Computed properties of Mn2CoB2 (P4/mbm)

The starting structure is a calculated one from the Alexandria database (agm002958839).

Method
r2SCAN: meta-GGA DFT (our DFT code), gave the structure
HSE06: hybrid DFT (our DFT code), relaxed for itself
PBEsol: plane-wave DFT (our DFT code), relaxed for itself
SevenNet-l3i5: machine-learned potential, relaxed for itself

Computing times, on virtual CPUs of a shared Intel Xeon server
Method | k-points | One run
r2SCAN (our DFT code) | 6×6×10 | 2.5 min on 1 CPU
r2SCAN (VASP) | 6×6×10 | not given
PBEsol (our DFT code) | 6×6×10 | 2.4 min on 1 CPU
r2SCAN (our DFT code, second run) | 6×6×10 | 2.6 min on 2 CPUs
TASK (VASP) | 6×6×10 | not given
HSE06 (our DFT code) | 6×6×10 | 1.7 min on 12 CPUs
HISS (our DFT code) | 6×6×10 | 82 s on 12 CPUs
SevenNet-l3i5 | n/a | 1.3 s on 1 CPU
PBEsol+DMFT (w2dynamics) | 12×6×6 | not given
One run is the wall time to compute the 10-atom cell from scratch, at fixed geometry with those k-points, plus any analysis of its bands, orbitals and charges, which differs between methods. DMFT's k-points and times are for primitive cells, which can have fewer atoms, and one run covers its bands and all the iterations of its loop.

r2SCAN tends to overstate a metal's moments. The formation energy's elemental references include antiferromagnetic fcc Mn. HSE06 tends to make a metal's bands too wide and its moments too large, so a GGA is often nearer to measurement. The density of states is a broadened average over interpolated bands, and can be 20% or more from the value at the Fermi level itself. Bulk Mn2CoB2 was computed with parallel spins. At its relaxed geometry under PBEsol, one antiparallel start ends about 35 meV per magnetic atom lower, so the moment, gap and stability given are not the ground state's. That test may not hold for r2SCAN, which finds much larger moments.

Structure
Tetragonal, P4/mbm (No. 127), with a = 5.499 Å, c = 3.005 Å
B 4h (0.115, 0.385, 1/2)
Mn 4g (0.325, 0.175, 0)
Co 2b (0, 0, 1/2)

Properties
Formation energy (eV/atom): r2SCAN gives −0.422, HSE06 gives −0.252, PBEsol gives −0.425, SevenNet-l3i5 gives −0.366
Spin moment per atom (μB): r2SCAN gives 1.39, HSE06 gives 1.56, PBEsol gives 0.37
Volume per atom (Å³): r2SCAN gives 9.09, HSE06 gives 9.51, PBEsol gives 8.23, SevenNet-l3i5 gives 8.59
Bulk modulus (GPa): SevenNet-l3i5 gives 218
Density of states at E_F (states/eV per atom): r2SCAN gives 0.33, HSE06 gives 0.21, PBEsol gives 0.98

It has no band gap in r2SCAN. It has none in HSE06 or HISS either. Dynamical mean-field theory (PBEsol+DMFT in w2dynamics; U = 7.3 eV and J = 0.88 eV on Co d; U = 6 eV and J = 0.76 eV on Mn d) describes the paramagnet at 600 K. Such results depend on U and J. The paramagnet is a metal whose quasiparticles are damped, so its mass enhancement is rough. It has a mass enhancement of 2.9 and unscreened d moments of up to 1.5 μB.

Stability
At 0 K, SevenNet-l3i5 finds it unstable, with imaginary vibration in a supercell of 80 atoms (down to 46i cm⁻¹).